ZrAuSiAs (P4/nmm)

This crystal was derived from ZrCuSiAs (P4/nmm) by replacing Cu by Au.

Structure relaxed by PBEsol in the program GPAW. Relaxed separately: the machine-learned potential SevenNet-l3i5.

Computing times, on virtual CPUs of a shared server
Method | k-points | One run
PBEsol (GPAW) | 11×11×4 | 3.4 min on 2 CPUs
SevenNet-l3i5 | n/a | under 1 s on 1 CPU
One run is the wall time to compute the 8-atom cell from scratch, at fixed geometry with those k-points, plus any analysis of its bands, orbitals and charges, which differs between methods.

A machine-learned potential finds that this structure, once disturbed, distorts and gains at least 50 meV per atom. The density of states is a broadened average over interpolated bands, and can be 20% or more from the value at the Fermi level itself.

The crystal is tetragonal (P4/nmm). Its primitive cell in POSCAR format:
ZrAuSiAs
1.0
3.768 0 0
0 3.768 0
0 0 9.9018
Si Au As Zr
2 2 2 2
Direct
0.5 0.5 0
0 0 0
0 0 0.5
0.5 0.5 0.5
0 0.5 0.2838
0.5 0 0.7162
0 0.5 0.7875
0.5 0 0.2125

At 0 K, SevenNet-l3i5 finds it unstable, with imaginary vibration at the zone centre (down to 62i cm⁻¹).

Formation energy (eV/atom): PBEsol gives −0.558, SevenNet-l3i5 gives −0.504
Volume per atom (Å³): PBEsol gives 17.57, SevenNet-l3i5 gives 18.02
Density of states at E_F (states/eV per atom): PBEsol gives 0.22

It has no band gap in PBEsol.